Relaxed structures: LuYO3

In LuYO3, every Y atom was replaced by Al or In. Each began in the structure of LuYO3, and the atoms and the lattice relaxed within its symmetry.

LuAlO3 (P21/m), relaxed in r2SCAN:
{"group": "P2_1/m", "cell": {"a": 5.372, "b": 3.377, "c": 7.317, "beta": 107.27}, "sites": [["Al", "2e", 0.38, 0.75, 0.8466], ["Lu", "2e", 0.2054, 0.75, 0.3971], ["O", "2e", 0.0651, 0.75, 0.654], ["O", "2e", 0.3316, 0.25, 0.927], ["O", "2e", 0.4495, 0.25, 0.3353]]}

LuAlO3 (P21/m), relaxed in PBEsol:
{"group": "P2_1/m", "cell": {"a": 5.36, "b": 3.37, "c": 7.328, "beta": 107.13}, "sites": [["Al", "2e", 0.3798, 0.75, 0.8465], ["Lu", "2e", 0.2065, 0.75, 0.399], ["O", "2e", 0.0643, 0.75, 0.6531], ["O", "2e", 0.3297, 0.25, 0.9279], ["O", "2e", 0.4494, 0.25, 0.3366]]}

LuInO3 (P21/m), relaxed in r2SCAN:
{"group": "P2_1/m", "cell": {"a": 5.505, "b": 3.484, "c": 8.057, "beta": 101.56}, "sites": [["In", "2e", 0.35, 0.75, 0.8456], ["Lu", "2e", 0.2239, 0.75, 0.4168], ["O", "2e", 0.0373, 0.75, 0.6371], ["O", "2e", 0.2914, 0.25, 0.9667], ["O", "2e", 0.4615, 0.25, 0.3613]]}

LuInO3 (P21/m), relaxed in PBEsol:
{"group": "P2_1/m", "cell": {"a": 5.489, "b": 3.478, "c": 8.151, "beta": 102.92}, "sites": [["In", "2e", 0.3596, 0.75, 0.8428], ["Lu", "2e", 0.2211, 0.75, 0.4184], ["O", "2e", 0.0399, 0.75, 0.6343], ["O", "2e", 0.289, 0.25, 0.9593], ["O", "2e", 0.4567, 0.25, 0.3619]]}

LuInO3 (P21/m), relaxed in r2SCAN+D3(BJ):
{"group": "P2_1/m", "cell": {"a": 5.481, "b": 3.46, "c": 7.889, "beta": 99.41}, "sites": [["In", "2e", 0.3361, 0.75, 0.8506], ["Lu", "2e", 0.2285, 0.75, 0.415], ["O", "2e", 0.0331, 0.75, 0.641], ["O", "2e", 0.2895, 0.25, 0.9807], ["O", "2e", 0.4688, 0.25, 0.3613]]}

LuInO3 (P21/m), held on the lattice of LuYO3, relaxed in r2SCAN:
{"group": "P2_1/m", "cell": {"a": 5.43, "b": 3.702, "c": 8.044, "beta": 96.15}, "sites": [["In", "2e", 0.3883, 0.75, 0.8371], ["Lu", "2e", 0.2354, 0.75, 0.4103], ["O", "2e", 0.0655, 0.75, 0.6566], ["O", "2e", 0.412, 0.75, 0.1125], ["O", "2e", 0.4411, 0.25, 0.388]]}

LuInO3 (P21/m), held on the lattice of LuYO3, relaxed in PBEsol:
{"group": "P2_1/m", "cell": {"a": 5.404, "b": 3.685, "c": 8.002, "beta": 96.24}, "sites": [["In", "2e", 0.3862, 0.75, 0.8374], ["Lu", "2e", 0.2349, 0.75, 0.4102], ["O", "2e", 0.0629, 0.75, 0.6558], ["O", "2e", 0.4088, 0.75, 0.113], ["O", "2e", 0.4423, 0.25, 0.3884]]}
